Relaxed structures: Hf3WO8

Films of Hf3WO8 with (100) faces were cut to different thicknesses. Each has the bulk's composition, and bare surfaces. Indices refer to the conventional cell of the ordered crystal (Cmmm). On the tetragonal axes of the simpler crystal in which Hf and W aren't told apart, (100) is of the type {110}. The in-plane lattice was held at the bulk's, and all atoms relaxed.

The (100) surface of Hf3WO8 (Cmmm), 3.4 Å film, relaxed in PBE (VASP):
12
Lattice="6.9051 0 0 0 6.3418 0 0 0 15.7742" pbc="T T F"
O 0 0 6.606
O 0 3.171 6.595
Hf 3.453 0 7.887
Hf 0 1.617 7.887
O 2.232 1.677 7.887
O 4.673 1.677 7.887
W 3.453 3.171 7.887
Hf 0 4.725 7.887
O 2.232 4.665 7.887
O 4.673 4.665 7.887
O 0 0 9.168
O 0 3.171 9.179

The (100) surface of Hf3WO8 (Cmmm), 6.8 Å film, relaxed in PBE (VASP):
24
Lattice="6.9051 0 0 0 6.3418 0 0 0 19.1855" pbc="T T F"
O 0 0 6.309
O 0 3.171 6.363
Hf 0 1.566 7.459
Hf 0 4.775 7.459
O 2.14 1.627 7.755
O 4.765 1.627 7.755
O 2.14 4.715 7.755
O 4.765 4.715 7.755
Hf 3.453 0 8.195
W 3.453 3.171 8.243
O 0 0 9.041
O 0 3.171 9.142
O 3.453 3.171 10.044
O 3.453 0 10.145
W 0 3.171 10.942
Hf 0 0 10.99
O 1.312 1.627 11.431
O 5.593 1.627 11.431
O 1.312 4.715 11.431
O 5.593 4.715 11.431
Hf 3.453 1.566 11.727
Hf 3.453 4.775 11.727
O 3.453 3.171 12.822
O 3.453 0 12.877

The (100) surface of Hf3WO8 (Cmmm), 10.2 Å film, relaxed in PBE (VASP):
36
Lattice="6.9051 0 0 0 6.3418 0 0 0 22.5969" pbc="T T F"
O 0 0 6.534
O 0 3.171 6.584
Hf 0 1.569 7.698
O 2.161 1.621 7.685
O 4.744 1.621 7.685
O 2.161 4.72 7.685
O 4.744 4.72 7.685
Hf 0 4.773 7.698
Hf 3.453 0 7.972
W 3.453 3.171 8.022
O 0 0 9.23
O 0 3.171 9.374
O 3.453 0 9.939
O 3.453 3.171 9.918
Hf 0 0 11.298
O 1.395 1.637 11.298
Hf 3.453 1.577 11.298
O 5.51 1.637 11.298
W 0 3.171 11.298
O 1.395 4.704 11.298
O 5.51 4.704 11.298
Hf 3.453 4.764 11.298
O 3.453 0 12.658
O 3.453 3.171 12.679
O 0 3.171 13.223
O 0 0 13.367
Hf 3.453 0 14.625
W 3.453 3.171 14.574
Hf 0 1.569 14.899
O 2.161 1.621 14.912
O 4.744 1.621 14.912
O 2.161 4.72 14.912
O 4.744 4.72 14.912
Hf 0 4.773 14.899
O 0 3.171 16.013
O 0 0 16.063
